Relaxed structures: SrCa5Zn4

Films of SrCa5Zn4 with (110) faces were cut to different thicknesses. Each has the bulk's composition, and bare surfaces. Indices refer to the conventional cell of the ordered crystal (P4/mmm). The in-plane lattice was held at the bulk's, and all atoms relaxed.

The (110) surface of SrCa5Zn4 (P4/mmm), 5.2 Å film, relaxed in r2SCAN:
20
Lattice="20.9097 0 0 0 5.2492 0 0 0 15.5901" pbc="T T F"
Sr 0 2.625 6.229
Ca 6.722 0 6.413
Ca 10.455 0 6.43
Ca 14.187 0 6.413
Ca 3.077 0 6.459
Ca 17.833 0 6.459
Zn 4.903 2.625 6.782
Zn 8.563 2.625 6.848
Zn 12.347 2.625 6.848
Zn 16.006 2.625 6.782
Zn 8.563 0 8.742
Zn 12.347 0 8.742
Zn 4.903 0 8.808
Zn 16.006 0 8.808
Ca 3.077 2.625 9.131
Ca 17.833 2.625 9.131
Ca 6.722 2.625 9.177
Ca 10.455 2.625 9.16
Ca 14.187 2.625 9.177
Sr 0 0 9.362

The (110) surface of SrCa5Zn4 (P4/mmm), 5.2 Å film, relaxed in PBEsol:
20
Lattice="20.545 0 0 0 5.1806 0 0 0 15.5901" pbc="T T F"
Ca 6.667 0 6.077
Ca 13.878 0 6.077
Sr 0 2.59 6.275
Ca 3.133 0 6.513
Ca 10.273 0 6.523
Ca 17.412 0 6.513
Zn 5.194 2.59 6.901
Zn 8.13 2.59 6.935
Zn 12.415 2.59 6.935
Zn 15.351 2.59 6.901
Zn 5.194 0 8.689
Zn 8.13 0 8.655
Zn 12.415 0 8.655
Zn 15.351 0 8.689
Ca 3.133 2.59 9.077
Ca 10.273 2.59 9.067
Ca 17.412 2.59 9.077
Sr 0 0 9.315
Ca 6.667 2.59 9.513
Ca 13.878 2.59 9.513

The (110) surface of SrCa5Zn4 (P4/mmm), 7.8 Å film, relaxed in r2SCAN:
30
Lattice="20.9097 0 0 0 5.2492 0 0 0 18.1803" pbc="T T F"
Sr 0 2.625 5.931
Ca 3.148 0 6.45
Ca 17.762 0 6.45
Ca 6.765 0 6.546
Ca 10.455 0 6.525
Ca 14.144 0 6.546
Zn 4.877 2.625 6.679
Zn 8.609 2.625 6.709
Zn 12.301 2.625 6.709
Zn 16.033 2.625 6.679
Sr 0 0 9.09
Zn 4.802 0 9.09
Zn 8.65 0 9.09
Zn 12.259 0 9.09
Zn 16.108 0 9.09
Ca 3.023 2.625 9.09
Ca 6.731 2.625 9.09
Ca 10.455 2.625 9.09
Ca 14.179 2.625 9.09
Ca 17.886 2.625 9.09
Zn 4.877 2.625 11.502
Zn 8.609 2.625 11.471
Zn 12.301 2.625 11.471
Zn 16.033 2.625 11.502
Ca 6.765 0 11.634
Ca 14.144 0 11.634
Ca 3.148 0 11.731
Ca 10.455 0 11.655
Ca 17.762 0 11.731
Sr 0 2.625 12.249

The (110) surface of SrCa5Zn4 (P4/mmm), 7.8 Å film, relaxed in PBEsol:
30
Lattice="20.545 0 0 0 5.1806 0 0 0 18.1803" pbc="T T F"
Sr 0 2.59 6.002
Ca 3.068 0 6.485
Ca 6.639 0 6.55
Ca 10.273 0 6.535
Ca 13.906 0 6.55
Ca 17.477 0 6.485
Zn 4.783 2.59 6.715
Zn 8.453 2.59 6.727
Zn 12.092 2.59 6.727
Zn 15.762 2.59 6.715
Sr 0 0 9.09
Zn 4.708 0 9.09
Zn 8.492 0 9.09
Zn 12.053 0 9.09
Zn 15.837 0 9.09
Ca 2.934 2.59 9.09
Ca 6.611 2.59 9.09
Ca 10.273 2.59 9.09
Ca 13.934 2.59 9.09
Ca 17.611 2.59 9.09
Zn 4.783 2.59 11.465
Zn 8.453 2.59 11.453
Zn 12.092 2.59 11.453
Zn 15.762 2.59 11.465
Ca 6.639 0 11.63
Ca 10.273 0 11.645
Ca 13.906 0 11.63
Ca 3.068 0 11.696
Ca 17.477 0 11.696
Sr 0 2.59 12.178
